Relaxed structures: ZrSnS4

A uniaxial stress strained ZrSnS4 along [001]. Positive strain is tensile. The atoms and the rest of the lattice relaxed, so that the only stress is the imposed one.

ZrSnS4 (P-4m2), relaxed in HSE06 (VASP):
{"group": "P-4m2", "cell": {"a": 7.358, "c": 10.498}, "sites": [["S", "4j", 0, 0.2412, 0.3783], ["S", "4j", 0, 0.257, 0.8714], ["S", "4k", 0.2411, 0.5, 0.6285], ["S", "4k", 0.2586, 0.5, 0.1207], ["Sn", "4j", 0, 0.2511, 0.6238], ["Zr", "4k", 0.2478, 0.5, 0.8784]]}

ZrSnS4 (P-4m2), relaxed in vdW-DF2 (VASP):
{"group": "P-4m2", "cell": {"a": 7.573, "c": 10.814}, "sites": [["S", "4j", 0, 0.2449, 0.3762], ["S", "4j", 0, 0.2598, 0.8758], ["S", "4k", 0.2453, 0.5, 0.6319], ["S", "4k", 0.2611, 0.5, 0.1207], ["Sn", "4j", 0, 0.252, 0.6246], ["Zr", "4k", 0.2456, 0.5, 0.882]]}

ZrSnS4 (P-4m2), -1% uniaxial strain along [001], relaxed in HSE06 (VASP):
{"group": "P-4m2", "cell": {"a": 7.38, "c": 10.392}, "sites": [["S", "4j", 0, 0.2403, 0.3768], ["S", "4j", 0, 0.2581, 0.873], ["S", "4k", 0.2402, 0.5, 0.6267], ["S", "4k", 0.2597, 0.5, 0.1224], ["Sn", "4j", 0, 0.251, 0.624], ["Zr", "4k", 0.248, 0.5, 0.8781]]}

ZrSnS4 (P-4m2), -1% uniaxial strain along [001], relaxed in PBEsol (VASP):
{"group": "P-4m2", "cell": {"a": 7.314, "c": 10.273}, "sites": [["S", "4j", 0, 0.2455, 0.3738], ["S", "4j", 0, 0.2552, 0.8774], ["S", "4k", 0.2461, 0.5, 0.6259], ["S", "4k", 0.2572, 0.5, 0.1251], ["Sn", "4j", 0, 0.2514, 0.6248], ["Zr", "4k", 0.2475, 0.5, 0.8795]]}

ZrSnS4 (P-4m2), -1% uniaxial strain along [001], relaxed in r2SCAN (VASP):
{"group": "P-4m2", "cell": {"a": 7.398, "c": 10.393}, "sites": [["S", "4j", 0, 0.2418, 0.3759], ["S", "4j", 0, 0.2576, 0.8738], ["S", "4k", 0.2416, 0.5, 0.626], ["S", "4k", 0.2592, 0.5, 0.1229], ["Sn", "4j", 0, 0.251, 0.6241], ["Zr", "4k", 0.248, 0.5, 0.878]]}

ZrSnS4 (P-4m2), -1% uniaxial strain along [001], relaxed in vdW-DF2 (VASP):
{"group": "P-4m2", "cell": {"a": 7.595, "c": 10.706}, "sites": [["S", "4j", 0, 0.244, 0.3749], ["S", "4j", 0, 0.2608, 0.8771], ["S", "4k", 0.2444, 0.5, 0.6301], ["S", "4k", 0.2622, 0.5, 0.1222], ["Sn", "4j", 0, 0.2519, 0.6247], ["Zr", "4k", 0.2459, 0.5, 0.8814]]}

ZrSnS4 (P-4m2), -2% uniaxial strain along [001], relaxed in HSE06 (VASP):
{"group": "P-4m2", "cell": {"a": 7.402, "c": 10.287}, "sites": [["S", "4j", 0, 0.2393, 0.3753], ["S", "4j", 0, 0.2592, 0.8747], ["S", "4k", 0.2393, 0.5, 0.6248], ["S", "4k", 0.2608, 0.5, 0.1241], ["Sn", "4j", 0, 0.2509, 0.6241], ["Zr", "4k", 0.2482, 0.5, 0.8777]]}

ZrSnS4 (P-4m2), -2% uniaxial strain along [001], relaxed in PBEsol (VASP):
{"group": "P-4m2", "cell": {"a": 7.336, "c": 10.169}, "sites": [["S", "4j", 0, 0.2445, 0.3721], ["S", "4j", 0, 0.2564, 0.8793], ["S", "4k", 0.2451, 0.5, 0.6239], ["S", "4k", 0.2584, 0.5, 0.1269], ["Sn", "4j", 0, 0.2513, 0.625], ["Zr", "4k", 0.2477, 0.5, 0.8791]]}

ZrSnS4 (P-4m2), -2% uniaxial strain along [001], relaxed in r2SCAN (VASP):
{"group": "P-4m2", "cell": {"a": 7.421, "c": 10.288}, "sites": [["S", "4j", 0, 0.2408, 0.3743], ["S", "4j", 0, 0.2587, 0.8754], ["S", "4k", 0.2406, 0.5, 0.6241], ["S", "4k", 0.2604, 0.5, 0.1247], ["Sn", "4j", 0, 0.251, 0.6242], ["Zr", "4k", 0.2482, 0.5, 0.8776]]}

ZrSnS4 (P-4m2), -2% uniaxial strain along [001], relaxed in vdW-DF2 (VASP):
{"group": "P-4m2", "cell": {"a": 7.619, "c": 10.598}, "sites": [["S", "4j", 0, 0.2429, 0.3734], ["S", "4j", 0, 0.2619, 0.8785], ["S", "4k", 0.2435, 0.5, 0.6282], ["S", "4k", 0.2633, 0.5, 0.1238], ["Sn", "4j", 0, 0.2518, 0.6248], ["Zr", "4k", 0.2462, 0.5, 0.881]]}

ZrSnS4 (P-4m2), -3% uniaxial strain along [001], relaxed in HSE06 (VASP):
{"group": "P-4m2", "cell": {"a": 7.426, "c": 10.182}, "sites": [["S", "4j", 0, 0.2383, 0.3738], ["S", "4j", 0, 0.2604, 0.8764], ["S", "4k", 0.2383, 0.5, 0.6229], ["S", "4k", 0.2621, 0.5, 0.1258], ["Sn", "4j", 0, 0.2508, 0.6243], ["Zr", "4k", 0.2485, 0.5, 0.8773]]}

ZrSnS4 (P-4m2), -3% uniaxial strain along [001], relaxed in PBEsol (VASP):
{"group": "P-4m2", "cell": {"a": 7.358, "c": 10.065}, "sites": [["S", "4j", 0, 0.2434, 0.3704], ["S", "4j", 0, 0.2577, 0.8811], ["S", "4k", 0.2441, 0.5, 0.6218], ["S", "4k", 0.2597, 0.5, 0.1287], ["Sn", "4j", 0, 0.2512, 0.6251], ["Zr", "4k", 0.2479, 0.5, 0.8787]]}

ZrSnS4 (P-4m2), -3% uniaxial strain along [001], relaxed in r2SCAN (VASP):
{"group": "P-4m2", "cell": {"a": 7.445, "c": 10.183}, "sites": [["S", "4j", 0, 0.2397, 0.3727], ["S", "4j", 0, 0.2599, 0.8771], ["S", "4k", 0.2396, 0.5, 0.6221], ["S", "4k", 0.2617, 0.5, 0.1264], ["Sn", "4j", 0, 0.2509, 0.6243], ["Zr", "4k", 0.2484, 0.5, 0.8772]]}

ZrSnS4 (P-4m2), -3% uniaxial strain along [001], relaxed in vdW-DF2 (VASP):
{"group": "P-4m2", "cell": {"a": 7.644, "c": 10.49}, "sites": [["S", "4j", 0, 0.2419, 0.3719], ["S", "4j", 0, 0.2631, 0.88], ["S", "4k", 0.2425, 0.5, 0.6263], ["S", "4k", 0.2645, 0.5, 0.1255], ["Sn", "4j", 0, 0.2517, 0.6249], ["Zr", "4k", 0.2466, 0.5, 0.8804]]}

ZrSnS4 (P-4m2), -3% uniaxial strain along [001], other dimensions held, relaxed in HSE06 (VASP):
{"group": "P-4m2", "cell": {"a": 7.358, "c": 10.182}, "sites": [["S", "4j", 0, 0.2409, 0.3739], ["S", "4j", 0, 0.2574, 0.8764], ["S", "4k", 0.2411, 0.5, 0.623], ["S", "4k", 0.2591, 0.5, 0.1257], ["Sn", "4j", 0, 0.2508, 0.6244], ["Zr", "4k", 0.2485, 0.5, 0.8772]]}

ZrSnS4 (P-4m2), -3% uniaxial strain along [001], other dimensions held, relaxed in PBEsol (VASP):
{"group": "P-4m2", "cell": {"a": 7.293, "c": 10.065}, "sites": [["S", "4j", 0, 0.246, 0.3706], ["S", "4j", 0, 0.2547, 0.881], ["S", "4k", 0.247, 0.5, 0.6218], ["S", "4k", 0.2566, 0.5, 0.1285], ["Sn", "4j", 0, 0.2512, 0.6252], ["Zr", "4k", 0.248, 0.5, 0.8785]]}

ZrSnS4 (P-4m2), -3% uniaxial strain along [001], other dimensions held, relaxed in r2SCAN (VASP):
{"group": "P-4m2", "cell": {"a": 7.377, "c": 10.183}, "sites": [["S", "4j", 0, 0.2422, 0.3729], ["S", "4j", 0, 0.257, 0.8771], ["S", "4k", 0.2423, 0.5, 0.6222], ["S", "4k", 0.2587, 0.5, 0.1263], ["Sn", "4j", 0, 0.2509, 0.6244], ["Zr", "4k", 0.2484, 0.5, 0.8772]]}

ZrSnS4 (P-4m2), -3% uniaxial strain along [001], other dimensions held, relaxed in vdW-DF2 (VASP):
{"group": "P-4m2", "cell": {"a": 7.573, "c": 10.49}, "sites": [["S", "4j", 0, 0.2444, 0.3721], ["S", "4j", 0, 0.2602, 0.8797], ["S", "4k", 0.2451, 0.5, 0.6263], ["S", "4k", 0.2616, 0.5, 0.1253], ["Sn", "4j", 0, 0.2516, 0.625], ["Zr", "4k", 0.2469, 0.5, 0.8801]]}
